Relaxed structures: Al2B2P3As

Films of Al2B2P3As with (11-20) faces were cut to different thicknesses. Each has the bulk's composition, and bare surfaces. Indices refer to the conventional cell of the ordered crystal (P3m1). The in-plane lattice was held at the bulk's, and all atoms relaxed.

Al2B2P3As (P3m1), relaxed in HSE06:
{"group": "P3m1", "cell": {"a": 3.533, "c": 12.094}, "sites": [["Al", "1b", "1/3", "2/3", 0.9826], ["Al", "1c", "2/3", "1/3", 0.2727], ["As", "1b", "1/3", "2/3", 0.1817], ["B", "1b", "1/3", "2/3", 0.5205], ["B", "1c", "2/3", "1/3", 0.7371], ["P", "1b", "1/3", "2/3", 0.6853], ["P", "1c", "2/3", "1/3", 0.4691], ["P", "1c", "2/3", "1/3", 0.901]]}

The (11-20) surface of Al2B2P3As (P3m1), 3.5 Å film, relaxed in HSE06:
16
Lattice="12.0938 0 0 0 6.1192 0 0 0 14.7581" pbc="T T F"
As 10.005 1.064 5.931
P 1.214 5.107 6.222
P 6.621 5.293 6.882
P 3.849 0.733 6.969
Al 0.087 0.811 6.972
B 2.923 5.216 7.062
B 5.701 0.751 7.245
Al 8.906 5.501 7.227
Al 8.906 2.442 7.531
B 5.701 3.81 7.513
B 2.923 2.157 7.696
P 3.849 3.793 7.789
Al 0.087 3.87 7.787
P 6.621 2.234 7.877
P 1.214 2.048 8.536
As 10.005 4.124 8.827

The (11-20) surface of Al2B2P3As (P3m1), 3.5 Å film, relaxed in PBEsol:
16
Lattice="12.1097 0 0 0 6.0907 0 0 0 14.7581" pbc="T T F"
As 10.025 1.07 5.916
P 1.22 5.09 6.2
P 6.63 5.262 6.866
P 3.854 0.721 6.976
Al 0.08 0.807 6.993
B 2.92 5.185 7.055
B 5.708 0.743 7.241
Al 8.92 5.485 7.229
Al 8.92 2.44 7.529
B 5.708 3.788 7.517
B 2.92 2.139 7.703
P 3.854 3.767 7.782
Al 0.08 3.852 7.765
P 6.63 2.217 7.892
P 1.22 2.045 8.558
As 10.025 4.116 8.842

The (11-20) surface of Al2B2P3As (P3m1), 3.5 Å film, relaxed in r2SCAN:
16
Lattice="12.0994 0 0 0 6.1425 0 0 0 14.7581" pbc="T T F"
As 10.008 1.063 5.941
P 1.211 5.134 6.231
P 6.627 5.315 6.901
P 3.852 0.731 6.989
Al 0.084 0.817 6.971
B 2.925 5.237 7.064
B 5.705 0.752 7.248
Al 8.912 5.52 7.229
Al 8.912 2.449 7.529
B 5.705 3.823 7.51
B 2.925 2.166 7.694
P 3.852 3.802 7.769
Al 0.084 3.888 7.787
P 6.627 2.244 7.857
P 1.211 2.063 8.527
As 10.008 4.134 8.817

The (11-20) surface of Al2B2P3As (P3m1), 5.3 Å film, relaxed in HSE06:
24
Lattice="12.0938 0 0 0 6.1192 0 0 0 16.5163" pbc="T T F"
As 9.863 1.268 5.94
P 1.303 4.985 6.211
Al 0.044 0.718 6.628
P 6.425 5.102 6.571
Al 8.741 5.417 6.638
P 3.902 0.829 7.121
B 5.806 0.709 7.161
B 2.867 5.334 7.305
Al 9.103 1.878 8.258
P 1.094 2.08 8.258
P 6.661 2.093 8.258
B 3.076 2.214 8.258
P 3.895 3.986 8.258
B 5.908 4.052 8.258
As 9.951 4.119 8.258
Al 0.324 4.288 8.258
B 2.867 5.334 9.211
B 5.806 0.709 9.355
P 3.902 0.829 9.396
Al 0.044 0.718 9.888
P 6.425 5.102 9.946
Al 8.741 5.417 9.878
P 1.303 4.985 10.306
As 9.863 1.268 10.576

The (11-20) surface of Al2B2P3As (P3m1), 5.3 Å film, relaxed in PBEsol:
24
Lattice="12.1097 0 0 0 6.0907 0 0 0 16.5163" pbc="T T F"
As 9.872 1.274 5.933
P 1.319 4.956 6.204
Al 0.029 0.708 6.643
P 6.421 5.075 6.573
Al 8.744 5.392 6.654
P 3.907 0.836 7.11
B 5.817 0.703 7.199
B 2.876 5.307 7.298
Al 9.109 1.84 8.258
P 1.101 2.074 8.258
P 6.677 2.101 8.258
B 3.076 2.204 8.258
P 3.905 3.964 8.258
B 5.921 4.033 8.258
As 9.977 4.084 8.258
Al 0.33 4.284 8.258
B 2.876 5.307 9.218
B 5.817 0.703 9.317
P 3.907 0.836 9.407
Al 0.029 0.708 9.873
P 6.421 5.075 9.943
Al 8.744 5.392 9.863
P 1.319 4.956 10.312
As 9.872 1.274 10.583

The (11-20) surface of Al2B2P3As (P3m1), 5.3 Å film, relaxed in r2SCAN:
24
Lattice="12.0994 0 0 0 6.1425 0 0 0 16.5163" pbc="T T F"
As 9.87 1.264 5.947
P 1.299 5.014 6.218
Al 0.042 0.731 6.63
P 6.434 5.125 6.566
Al 8.749 5.434 6.634
P 3.906 0.831 7.116
B 5.817 0.71 7.164
B 2.875 5.349 7.296
Al 9.102 1.884 8.258
P 1.086 2.1 8.258
P 6.668 2.097 8.258
B 3.071 2.22 8.258
P 3.894 3.992 8.258
B 5.914 4.066 8.258
As 9.945 4.127 8.258
Al 0.305 4.305 8.258
B 2.875 5.349 9.22
B 5.817 0.71 9.352
P 3.906 0.831 9.4
Al 0.042 0.731 9.886
P 6.434 5.125 9.95
Al 8.749 5.434 9.882
P 1.299 5.014 10.298
As 9.87 1.264 10.569

The (11-20) surface of Al2B2P3As (P3m1), 7.0 Å film, relaxed in HSE06:
32
Lattice="12.0938 0 0 0 6.1192 0 0 0 18.2744" pbc="T T F"
As 9.858 1.216 5.761
P 1.328 5.009 6.159
Al 0.043 0.754 6.561
P 6.459 5.157 6.744
Al 8.756 5.456 6.694
P 3.863 0.907 6.874
B 2.994 5.3 7.04
B 5.685 0.733 7.202
Al 8.957 1.961 7.981
Al 0.3 4.128 8.07
P 1.132 1.997 8.216
As 9.952 4.113 8.233
B 3.122 2.049 8.327
P 6.522 2.078 8.292
P 3.8 4.035 8.302
B 5.839 4.06 8.328
B 5.839 1.001 9.946
B 3.122 5.108 9.947
P 3.8 0.976 9.973
As 9.952 1.053 10.041
P 6.522 5.138 9.983
P 1.132 5.057 10.059
Al 0.3 1.068 10.205
Al 8.957 5.021 10.294
B 5.685 3.792 11.072
B 2.994 2.24 11.234
P 3.863 3.967 11.4
P 6.459 2.098 11.53
Al 8.756 2.396 11.581
Al 0.043 3.814 11.713
P 1.328 1.949 12.116
As 9.858 4.275 12.514

The (11-20) surface of Al2B2P3As (P3m1), 7.0 Å film, relaxed in PBEsol:
32
Lattice="12.1097 0 0 0 6.0907 0 0 0 18.2744" pbc="T T F"
As 9.866 1.22 5.742
P 1.335 4.99 6.146
Al 0.023 0.75 6.579
Al 8.782 5.433 6.72
P 6.477 5.136 6.769
P 3.87 0.892 6.897
B 2.993 5.268 7.046
B 5.695 0.732 7.214
Al 8.956 1.936 7.969
Al 0.304 4.123 8.063
P 1.142 1.993 8.221
B 3.123 2.046 8.332
P 6.525 2.078 8.297
P 3.805 4.013 8.303
B 5.841 4.039 8.34
As 9.976 4.077 8.255
B 5.841 0.994 9.935
B 3.123 5.092 9.943
P 3.805 0.967 9.972
As 9.976 1.032 10.019
P 6.525 5.124 9.977
P 1.142 5.038 10.053
Al 0.304 1.078 10.212
Al 8.956 4.981 10.305
B 5.695 3.777 11.061
B 2.993 2.223 11.228
P 3.87 3.937 11.377
P 6.477 2.09 11.505
Al 8.782 2.388 11.555
Al 0.023 3.795 11.695
P 1.335 1.945 12.129
As 9.866 4.266 12.533

The (11-20) surface of Al2B2P3As (P3m1), 7.0 Å film, relaxed in r2SCAN:
32
Lattice="12.0994 0 0 0 6.1425 0 0 0 18.2744" pbc="T T F"
As 9.868 1.218 5.765
P 1.32 5.031 6.166
Al 0.044 0.762 6.553
P 6.477 5.188 6.745
Al 8.773 5.476 6.687
P 3.866 0.905 6.867
B 2.995 5.32 7.031
B 5.691 0.74 7.186
Al 8.963 1.963 7.98
Al 0.288 4.14 8.071
P 1.123 2.006 8.213
As 9.949 4.119 8.228
B 3.117 2.053 8.318
P 6.529 2.085 8.279
P 3.801 4.053 8.292
B 5.843 4.079 8.32
P 3.801 0.982 9.982
B 5.843 1.008 9.954
As 9.949 1.048 10.046
B 3.117 5.125 9.956
P 6.529 5.156 9.995
P 1.123 5.078 10.062
Al 0.288 1.069 10.203
Al 8.963 5.034 10.294
B 5.691 3.811 11.088
B 2.995 2.248 11.243
P 3.866 3.976 11.407
P 6.477 2.117 11.53
Al 8.773 2.405 11.587
Al 0.044 3.833 11.721
P 1.32 1.96 12.109
As 9.868 4.289 12.51

The (11-20) surface of Al2B2P3As (P3m1), 8.8 Å film, relaxed in HSE06:
40
Lattice="12.0938 0 0 0 6.1192 0 0 0 20.0325" pbc="T T F"
As 9.849 1.228 5.72
P 1.371 5.005 6.138
Al 0.055 0.746 6.488
Al 8.734 5.457 6.596
P 6.442 5.162 6.778
P 3.879 0.924 6.899
B 2.997 5.319 7.073
B 5.681 0.733 7.266
Al 8.927 1.965 7.954
Al 0.332 4.119 8.042
As 9.981 4.095 8.048
P 1.14 1.988 8.14
B 3.134 2.031 8.371
P 6.514 2.101 8.358
P 3.791 4.042 8.374
B 5.816 4.08 8.377
Al 0.162 1.03 10.016
P 3.783 1.046 10.016
B 5.848 1.018 10.016
As 9.826 1.061 10.016
Al 8.882 4.999 10.016
P 1.147 5.06 10.016
B 3.142 5.12 10.016
P 6.45 5.059 10.016
B 3.134 2.031 11.661
P 6.514 2.101 11.674
P 3.791 4.042 11.658
B 5.816 4.08 11.656
P 1.14 1.988 11.892
Al 0.332 4.119 11.991
As 9.981 4.095 11.985
Al 8.927 1.965 12.078
B 5.681 0.733 12.767
B 2.997 5.319 12.96
P 3.879 0.924 13.134
P 6.442 5.162 13.254
Al 8.734 5.457 13.437
Al 0.055 0.746 13.544
P 1.371 5.005 13.894
As 9.849 1.228 14.312

The (11-20) surface of Al2B2P3As (P3m1), 8.8 Å film, relaxed in PBEsol:
40
Lattice="12.1097 0 0 0 6.0907 0 0 0 20.0325" pbc="T T F"
As 9.857 1.241 5.709
P 1.379 4.986 6.132
Al 0.035 0.742 6.506
Al 8.756 5.436 6.615
P 6.458 5.137 6.797
P 3.888 0.908 6.914
B 2.997 5.288 7.077
B 5.692 0.728 7.281
Al 8.926 1.942 7.951
Al 0.339 4.113 8.043
P 1.153 1.98 8.143
As 10.007 4.065 8.058
B 3.138 2.022 8.378
P 6.518 2.099 8.368
P 3.794 4.02 8.375
B 5.817 4.06 8.384
Al 0.153 1.035 10.016
P 3.79 1.038 10.016
B 5.852 1.012 10.016
As 9.836 1.054 10.016
P 1.164 5.044 10.016
P 6.447 5.039 10.016
Al 8.881 4.964 10.016
B 3.151 5.098 10.016
B 5.817 4.06 11.649
B 3.138 2.022 11.655
P 6.518 2.099 11.664
P 3.794 4.02 11.658
P 1.153 1.98 11.889
Al 0.339 4.113 11.989
As 10.007 4.065 11.975
Al 8.926 1.942 12.081
B 5.692 0.728 12.751
B 2.997 5.288 12.956
P 3.888 0.908 13.119
P 6.458 5.137 13.236
Al 8.756 5.436 13.418
Al 0.035 0.742 13.527
P 1.379 4.986 13.9
As 9.857 1.241 14.323

The (11-20) surface of Al2B2P3As (P3m1), 8.8 Å film, relaxed in r2SCAN:
40
Lattice="12.0994 0 0 0 6.1425 0 0 0 20.0325" pbc="T T F"
As 9.86 1.228 5.723
P 1.364 5.029 6.144
Al 0.055 0.754 6.48
Al 8.748 5.476 6.589
P 6.457 5.191 6.772
P 3.882 0.924 6.887
B 3 5.34 7.06
B 5.687 0.74 7.247
Al 8.934 1.967 7.953
Al 0.318 4.131 8.041
As 9.976 4.101 8.045
P 1.132 1.999 8.138
P 6.522 2.108 8.347
B 3.13 2.035 8.363
P 3.793 4.062 8.365
B 5.822 4.1 8.371
Al 0.159 1.033 10.016
B 5.852 1.029 10.016
P 3.783 1.054 10.016
As 9.832 1.06 10.016
Al 8.897 5.018 10.016
P 1.133 5.079 10.016
B 3.132 5.133 10.016
P 6.464 5.076 10.016
B 3.13 2.035 11.67
P 6.522 2.108 11.685
P 3.793 4.062 11.668
B 5.822 4.1 11.661
P 1.132 1.999 11.895
Al 0.318 4.131 11.992
As 9.976 4.101 11.988
Al 8.934 1.967 12.079
B 5.687 0.74 12.785
B 3 5.34 12.972
P 3.882 0.924 13.146
P 6.457 5.191 13.26
Al 8.748 5.476 13.443
Al 0.055 0.754 13.552
P 1.364 5.029 13.888
As 9.86 1.228 14.309
